CoCuIn2 (Imm2)

CoCuIn2 was built from CoCuAl2 (Imm2) by replacing Al by In.

How was it computed?
We optimised the atoms and lattice with plane-wave PBEsol, keeping the symmetry. For comparison we relaxed it with the machine-learned potential MACE-MPA-0 and r2SCAN.

Computing times, on virtual CPUs of a shared AMD EPYC server
Method | k-points | One run
PBEsol | 11×11×11 | 2.1 min on 1 CPU
r2SCAN | 11×11×11 | 2.5 min on 1 CPU
HSE06 | 9×9×9 | 2 min on 8 CPUs
MACE-MPA-0 | n/a | under 1 s on 1 CPU
One run is the wall time to compute the 4-atom cell from scratch, at fixed geometry with those k-points, plus any analysis of its bands, orbitals and charges, which differs between methods.

The cell's proportions changed by 60% as it relaxed. A machine-learned potential finds that this structure, once disturbed, distorts and gains at least 10 meV per atom. The density of states is a broadened average over interpolated bands, and can be 20% or more from the value at the Fermi level itself. The spins were started parallel, and another order may lie lower.

Where are the atoms?
data_CoCuIn2
_symmetry_space_group_name_H-M 'Imm2'
_symmetry_Int_Tables_number 44
_cell_length_a 2.886
_cell_length_b 4.243
_cell_length_c 10.875
_cell_angle_alpha 90
_cell_angle_beta 90
_cell_angle_gamma 90
loop_
_atom_site_label
_atom_site_fract_x
_atom_site_fract_y
_atom_site_fract_z
In1 0 0 0.517
In2 0 0.5 0.2974
Co1 0 0 0.0025
Cu1 0.5 0 0.1903

What is known of its stability?
At 0 K, PBEsol finds no imaginary vibration at the zone centre, though r2SCAN finds it unstable against strain. In PBEsol it is unstable against its elements.

What does the calculation predict?
Property | PBEsol | MACE-MPA-0 | r2SCAN
Formation energy (eV/atom) | 0.119 | 0.136 | n/a
Spin moment per atom (μB) | 0.05 | n/a | 0.32
Volume per atom (Å³) | 16.64 | 17.71 | n/a
Bulk modulus (GPa) | 94 | 79 | n/a
Density of states at E_F (states/eV per atom) | 0.57 | n/a | 0.40
Shear modulus (GPa) | 41 | 37 | n/a

It has no band gap in PBEsol, and the states at the Fermi level are mainly Co d and In p. The hybrid HSE12s in a DFT program has no result, as it relaxes the crystal to another structure.